Relaxed structures: Cs4Cu2SbBi

The amount of Zn in Cs4Cu2SbBi was varied, by putting it in place of one Cu atom in cells of 32 and 16 atoms. In each cell the atoms and the lattice relaxed.

Zn substituting for Cu in Cs4Cu2SbBi (Amm2), 12.5% Zn, spin-polarized, relaxed in r2SCAN:
32
Lattice="-7.0384 0 -7.9962 -7.0573 0 8.0125 0 11.8684 0" pbc="T T T"
Bi -6.87 0 -4.3
Cs -7.014 4.027 -4.09
Cs -7.014 7.841 -4.09
Zn -4.657 0 -2.756
Cu -8.787 0 -2.595
Cs -10.58 3.975 -1.377
Cs -10.58 7.893 -1.377
Cs -3.514 3.967 -1.129
Cs -3.514 7.902 -1.129
Sb -10.585 0 -0.891
Sb -3.518 0 -0.396
Bi -7.243 5.934 -0.358
Cs -7.035 1.906 -0.045
Cs -7.035 9.963 -0.045
Cu -12.01 5.934 1.431
Cu -9.142 5.934 1.428
Cu -5.345 5.934 1.38
Cu -1.725 5.934 1.379
Cs -10.524 2.047 2.482
Cs -10.524 9.821 2.482
Cs -3.571 1.939 2.933
Cs -3.571 9.929 2.933
Sb -3.534 5.934 3.091
Sb -10.576 5.934 3.469
Bi -7.276 0 3.699
Cs -7.095 4.024 3.944
Cs -7.095 7.845 3.944
Cu -9.262 0 5.407
Cu -5.351 0 5.391
Bi -6.881 5.934 7.655
Cs -7.078 1.9 7.939
Cs -7.078 9.969 7.939

Zn substituting for Cu in Cs4Cu2SbBi (Amm2), 12.5% Zn, spin-polarized, relaxed in PBEsol:
32
Lattice="-6.8885 0 -7.8829 -6.9086 0 7.9004 0 11.671 0" pbc="T T T"
Bi -6.738 0 -4.313
Cs -6.868 3.96 -4.031
Cs -6.868 7.711 -4.031
Zn -4.599 0 -2.706
Cu -8.61 0 -2.572
Cs -10.355 3.901 -1.358
Cs -10.355 7.77 -1.358
Cs -3.438 3.903 -1.103
Cs -3.438 7.768 -1.103
Sb -10.352 0 -0.828
Sb -3.426 0 -0.387
Bi -7.094 5.836 -0.376
Cs -6.894 1.881 -0.042
Cs -6.894 9.79 -0.042
Cu -11.718 5.836 1.405
Cu -8.987 5.836 1.402
Cu -5.222 5.836 1.369
Cu -1.699 5.836 1.367
Cs -10.309 2.03 2.468
Cs -10.309 9.641 2.468
Cs -3.499 1.92 2.879
Cs -3.499 9.751 2.879
Sb -3.46 5.836 3.108
Sb -10.354 5.836 3.479
Bi -7.111 0 3.592
Cs -6.944 3.957 3.891
Cs -6.944 7.714 3.891
Cu -9.041 0 5.324
Cu -5.221 0 5.311
Bi -6.731 5.836 7.523
Cs -6.916 1.873 7.819
Cs -6.916 9.798 7.819

Zn substituting for Cu in Cs4Cu2SbBi (Amm2), 25% Zn, spin-polarized, relaxed in r2SCAN:
16
Lattice="-0.0308 0 8.288 6.8028 5.9499 4.1176 -6.8336 5.9499 4.1705" pbc="T T T"
Bi -0.016 0 3.955
Cs -0.023 4.045 4.107
Cs 3.479 3.886 6.78
Cs 3.479 8.013 6.78
Cs -3.492 3.958 6.936
Cs -3.492 7.942 6.936
Cs -0.037 1.897 8.133
Bi -0.118 5.95 8.09
Cs -0.037 10.003 8.133
Zn 2.176 5.95 9.51
Cu 4.673 5.95 9.645
Cu -4.832 5.95 9.789
Cu -2.099 5.95 9.795
Sb 3.35 5.95 11.842
Sb -3.459 5.95 11.887
Cs -0.054 7.855 12.395

Zn substituting for Cu in Cs4Cu2SbBi (Amm2), 25% Zn, spin-polarized, relaxed in PBEsol:
16
Lattice="-0.0261 0 8.1304 6.6737 5.8507 4.0427 -6.6998 5.8507 4.0877" pbc="T T T"
Cs -0.024 3.972 4.035
Cs 3.403 3.816 6.672
Cs 3.403 7.885 6.672
Cs -3.419 3.885 6.801
Cs -3.419 7.817 6.801
Bi -0.106 5.851 7.867
Bi 6.658 5.851 7.861
Cs -0.027 1.868 7.999
Cs -0.027 9.834 7.999
Zn 2.111 5.851 9.356
Cu 4.613 5.851 9.476
Cu -4.717 5.851 9.572
Cu -2.069 5.851 9.573
Sb -3.383 5.851 11.686
Sb 3.303 5.851 11.656
Cs -0.05 7.73 12.165
